Relaxed structures: Sc5InN6

Biaxial strain was applied to Sc5InN6 in the (001) plane. Positive strain is tensile. The atoms and the rest of the lattice relaxed, so that the only stress is the imposed one.

Sc5InN6 (Cmmm), -1% biaxial strain in the (001) plane, relaxed in PBEsol (Quantum ESPRESSO):
{"group": "Cmmm", "cell": {"a": 4.452, "b": 13.376, "c": 4.524}, "sites": [["In", "2c", 0, 0.5, 0.5], ["N", "2b", 0, 0.5, 0], ["N", "2d", 0, 0, 0.5], ["N", "4i", 0, 0.1653, 0], ["N", "4j", 0, 0.3277, 0.5], ["Sc", "2a", 0, 0, 0], ["Sc", "4i", 0, 0.3332, 0], ["Sc", "4j", 0, 0.1669, 0.5]]}

Sc5InN6 (Cmmm), -2% biaxial strain in the (001) plane, relaxed in PBEsol (Quantum ESPRESSO):
{"group": "Cmmm", "cell": {"a": 4.407, "b": 13.241, "c": 4.553}, "sites": [["In", "2c", 0, 0.5, 0.5], ["N", "2b", 0, 0.5, 0], ["N", "2d", 0, 0, 0.5], ["N", "4i", 0, 0.1654, 0], ["N", "4j", 0, 0.3279, 0.5], ["Sc", "2a", 0, 0, 0], ["Sc", "4i", 0, 0.3332, 0], ["Sc", "4j", 0, 0.1668, 0.5]]}

Sc5InN6 (Cmmm), -3% biaxial strain in the (001) plane, relaxed in PBEsol (Quantum ESPRESSO):
{"group": "Cmmm", "cell": {"a": 4.362, "b": 13.106, "c": 4.584}, "sites": [["In", "2c", 0, 0.5, 0.5], ["N", "2b", 0, 0.5, 0], ["N", "2d", 0, 0, 0.5], ["N", "4i", 0, 0.1655, 0], ["N", "4j", 0, 0.3281, 0.5], ["Sc", "2a", 0, 0, 0], ["Sc", "4i", 0, 0.3332, 0], ["Sc", "4j", 0, 0.1667, 0.5]]}

Sc5InN6 (Cmmm), -3% biaxial strain in the (001) plane, other dimensions held, relaxed in PBEsol (Quantum ESPRESSO):
{"group": "Cmmm", "cell": {"a": 4.362, "b": 13.106, "c": 4.496}, "sites": [["In", "2c", 0, 0.5, 0.5], ["N", "2b", 0, 0.5, 0], ["N", "2d", 0, 0, 0.5], ["N", "4i", 0, 0.1654, 0], ["N", "4j", 0, 0.3279, 0.5], ["Sc", "2a", 0, 0, 0], ["Sc", "4i", 0, 0.3332, 0], ["Sc", "4j", 0, "1/6", 0.5]]}
